Crystal record: ZrTi3S8 (C222)

This crystal was built from ZrTi3O8 (C222; itself made from TiO2 by substitution) by replacing O by S.

How was it computed?
We optimised the atoms and lattice with plane-wave r2SCAN in VASP, keeping the symmetry. For comparison we relaxed it with PBE (Quantum ESPRESSO) and the machine-learned potential SevenNet-l3i5.

Computing times, on virtual CPUs of a shared server
Method | k-points | One run
r2SCAN (VASP) | 6×6×5 | not given
r2SCAN (GPAW) | 6×6×5 | 10 min on 8 CPUs
PBE (Quantum ESPRESSO) | 6×6×5 | not given
SCAN (VASP) | 6×6×5 | not given
SevenNet-l3i5 | n/a | under 1 s on 1 CPU
One run is the wall time to compute the 12-atom cell from scratch, at fixed geometry with those k-points, plus any analysis of its bands, orbitals and charges, which differs between methods.

A machine-learned potential finds that this structure, once disturbed, distorts and gains at least 7 meV per atom. The density of states is a broadened average over interpolated bands, and can be 20% or more from the value at the Fermi level itself. The formation energy's elemental references include the S8 molecule.

Where are the atoms?
data_ZrTi3S8
_symmetry_space_group_name_H-M 'C222'
_symmetry_Int_Tables_number 21
_cell_length_a 6.92
_cell_length_b 10.566
_cell_length_c 6.927
_cell_angle_alpha 90
_cell_angle_beta 90
_cell_angle_gamma 90
loop_
_atom_site_label
_atom_site_fract_x
_atom_site_fract_y
_atom_site_fract_z
S1 0 0.2728 0.5
S2 0.2542 0.0238 0.7426
S3 0 0.2388 0
Ti1 0.25 0.25 0.7496
Ti2 0 0.5 0.5
Zr1 0 0 0

What does the calculation predict?
Property | Method and value
Formation energy (eV/atom) | r2SCAN gives −1.425, PBE gives −1.220, SevenNet-l3i5 gives −1.208
Volume per atom (Å³) | r2SCAN gives 21.11, PBE gives 21.33, SevenNet-l3i5 gives 20.52
Density of states within 0.4 eV of E_F (states/eV per atom) | r2SCAN gives 0.13, PBE gives 0.20

It has no band gap in r2SCAN, and the states at the Fermi level are mainly S p and Ti d. The tight-binding model GFN1-xTB disagrees on the band gap, giving 0.43 eV.

What is known of its stability?
At 0 K, SevenNet-l3i5 finds it unstable, with imaginary vibration at the zone centre (down to 93i cm⁻¹).